Crystal record: YSc2GaN4 (Cmmm)

YSc2GaN4 was derived from YSc2InN4 (Cmmm; itself made from ScN by substitution) by replacing In by Ga.

The geometry is from r2SCAN (VASP, 520 eV cutoff) under symmetry constraints. Single-point runs followed with the hybrid PBE0 (VASP). Values from PBEsol (VASP) follow a separate relaxation.

Computing times, on virtual CPUs of a shared Intel Xeon server
Method | k-points | One run
r2SCAN (VASP) | 5×5×8 | 2.9 min on 1 CPU
PBEsol (VASP) | 5×5×8 | 92 s on 1 CPU
PBE0 (VASP) | 3×3×5 | 4.1 min on 6 CPUs
One run is the wall time to compute the 8-atom cell from scratch, at fixed geometry with those k-points, plus any analysis of its bands, orbitals and charges, which differs between methods.

data_YSc2GaN4
_symmetry_space_group_name_H-M 'Cmmm'
_symmetry_Int_Tables_number 65
_cell_length_a 6.338
_cell_length_b 9.278
_cell_length_c 3.205
_cell_angle_alpha 90
_cell_angle_beta 90
_cell_angle_gamma 90
loop_
_atom_site_label
_atom_site_fract_x
_atom_site_fract_y
_atom_site_fract_z
N1 0 0.2512 0
N2 0.27 0 0.5
Sc1 0.25 0.25 0.5
Y1 0 0 0
Ga1 0 0.5 0

Y has 6 N at 2.33 to 2.34 Å; Sc has 6 N at 2.25 to 2.32 Å; Ga has 6 N at 2.17 to 2.31 Å.

At 0 K, PBEsol finds no imaginary vibration at the zone centre.

Property | Method and value
Band gap (eV) | r2SCAN gives 0.90, PBE0 gives 2.26, PBEsol gives 0.40
Formation energy (eV/atom) | r2SCAN gives −1.574, PBEsol gives −1.477
Volume per atom (Å³) | r2SCAN gives 11.78, PBEsol gives 11.57
Bulk modulus (GPa) | PBEsol gives 195
Harmonic-mean electron mass (m_e) | r2SCAN gives 0.285, PBEsol gives 0.209
Harmonic-mean hole mass (m_e) | r2SCAN gives 0.40, PBEsol gives 0.34

In r2SCAN the gap is direct; the valence edge is mainly N p; the conduction edge is mainly Sc d. MS2 in the program GPAW has no result, as it didn't converge within the allowed steps.